Relaxed structures: MgY2S4

One point defect at a time was put into MgY2S4: Mg vacancy; Y-on-Mg antisite; Y vacancy (6-fold site). The perfect cell has 28 atoms. Its lattice was held, and the atoms relaxed.

MgY2S4 (Cmc21), relaxed in PBEsol:
{"group": "Cmc2_1", "cell": {"a": 3.749, "b": 12.353, "c": 12.71}, "sites": [["Mg", "4a", 0, 0.3747, 0.8378], ["S", "4a", 0, 0.0137, 0.7903], ["S", "4a", 0, 0.2605, 0.3894], ["S", "4a", 0, 0.2904, 0.6483], ["S", "4a", 0, 0.4632, 0.0168], ["Y", "4a", 0, 0.1189, 0.9997], ["Y", "4a", 0, 0.3613, 0.2018]]}

A neutral Mg vacancy in MgY2S4 (Cmc21), 28-atom cell, relaxed in PBEsol:
27
Lattice="1.8747 6.1766 0 -7.4988 0 0 3.7494 0 12.71" pbc="T T T"
S -3.776 5.709 0.218
S 0.047 5.707 0.203
S -5.624 2.584 1.896
S -1.869 2.593 1.897
Y 0.004 4.478 2.533
Y -3.751 4.452 2.553
S -1.876 6.008 3.686
S 1.878 5.998 3.71
Mg -5.631 1.546 4.288
Mg -1.867 1.539 4.299
S -3.745 3.215 4.944
S -0.006 3.229 4.953
Y -1.886 4.715 6.374
Y 1.877 4.7 6.378
S -1.875 0.459 6.583
S 1.868 0.468 6.567
S -3.78 3.532 8.129
S 0.011 3.596 8.237
Y -1.899 1.774 8.939
Y 1.882 1.676 8.971
S -3.718 0.198 10.07
S -0.045 0.197 10.054
Mg 0.004 4.646 10.63
S 1.828 2.943 11.331
S -1.813 2.949 11.352
Y 3.743 1.517 12.627
Y 0.025 1.413 12.688

A neutral Y-on-Mg antisite in MgY2S4 (Cmc21), 28-atom cell, relaxed in PBEsol:
28
Lattice="1.8747 6.1766 0 -7.4988 0 0 3.7494 0 12.71" pbc="T T T"
Y -3.761 1.467 0.077
Y 0.013 1.471 0.065
S -3.75 5.699 0.198
S 0.004 5.739 0.338
S -5.624 2.576 1.88
S -1.875 2.594 1.876
Y 0 4.405 2.64
Y -3.751 4.458 2.561
S -1.875 6.007 3.686
S 1.874 6.012 3.688
Mg -5.613 1.527 4.293
Mg -1.886 1.534 4.272
S -3.751 3.206 4.924
S 0.002 3.17 4.983
Y -1.871 4.708 6.314
Y 1.871 4.714 6.311
S -1.879 0.465 6.549
S 1.877 0.455 6.569
S -3.753 3.56 8.148
S 0.002 3.634 8.238
Y -1.862 1.744 8.854
Y 1.86 1.743 8.87
S -3.719 0.228 10.039
S -0.033 0.211 10.034
Mg -0.002 4.646 10.635
Y 3.751 4.655 10.662
S -1.841 2.927 11.313
S 1.845 2.916 11.321

A neutral Y vacancy (6-fold site) in MgY2S4 (Cmc21), 28-atom cell, spin-polarized, relaxed in PBEsol:
27
Lattice="1.8747 6.1766 0 -7.4988 0 0 3.7494 0 12.71" pbc="T T T"
Y 0.031 1.405 0.06
Y -3.756 1.547 0.127
S -0.027 5.705 0.196
S -3.686 5.754 0.272
S -5.662 2.509 1.892
S -1.792 2.456 1.899
Y -0.018 4.408 2.54
S -1.864 5.943 3.738
S 1.879 5.908 3.741
Mg -5.62 1.447 4.166
Mg -1.897 1.521 4.232
S -3.792 3.337 4.905
S 0.001 3.2 4.974
Y -1.877 4.737 6.301
Y 1.855 4.762 6.328
S -1.906 0.527 6.564
S 1.88 0.515 6.556
S -3.751 3.587 8.176
S -0.006 3.625 8.249
Y 1.865 1.748 8.925
Y -1.866 1.751 8.939
S -3.752 0.177 10.013
S 0.002 0.161 9.981
Mg 3.744 4.639 10.648
Mg 0.01 4.678 10.708
S -1.874 2.991 11.319
S 1.883 2.971 11.322
